Crystal record: HgGaAlTe4 (I-4)

HgGaAlTe4 was derived from HgInAlTe4 (I-4; itself made from HgIn2Te4 by substitution) by replacing In by Ga.

How was it computed?
VASP relaxed the cell in PBEsol, with PBE PAW potentials (Al, Ga_d, Te, Hg), a 450 eV cutoff, Gaussian smearing of 0.1 eV. A copy was also relaxed with the machine-learned potential PET-OMAD-S.

Computing times, on virtual CPUs of a shared server
Method | k-points | One run
PBEsol (VASP) | 9×9×9 | 6.6 min on 2 CPUs
PET-OMAD-S | n/a | under 1 s on 1 CPU
One run is the wall time to compute the 7-atom cell from scratch, at fixed geometry with those k-points, plus any analysis of its bands, orbitals and charges, which differs between methods.

Spin-orbit coupling is left out of the properties listed below, though the crystal holds Hg and Te.

Where are the atoms?
The crystal is tetragonal (I-4). Its primitive cell in extended XYZ format, in Å:
7
Lattice="0 -5.9338 -4.3149 0 -5.9338 4.3149 -4.3149 5.9338 0" pbc="T T T"
Al 0 -5.934 0
Ga -2.157 -2.967 2.157
Te -0.14 -4.275 -2.042
Te -4.175 1.659 2.042
Te -2.042 -7.592 0.14
Te -2.273 -1.659 -0.14
Hg 0 0 0

Al has 4 Te at 2.63 Å; Ga has 4 Te at 2.65 Å; Hg has 4 Te at 2.82 Å.

What does the calculation predict?
Band gap (eV): PBEsol gives 1.10
Formation energy (eV/atom): PBEsol gives −0.297, PET-OMAD-S gives −0.295
Volume per atom (Å³): PBEsol gives 31.56, PET-OMAD-S gives 31.49
Bulk modulus (GPa): PET-OMAD-S gives 28
Harmonic-mean hole mass (m_e): PBEsol gives 0.20

In PBEsol the gap is direct; the valence edge is mainly Te p; the conduction edge is mainly Te s, Hg s and Te p.

What is known of its stability?
At 0 K, PET-OMAD-S finds no imaginary vibration in a supercell of 56 atoms.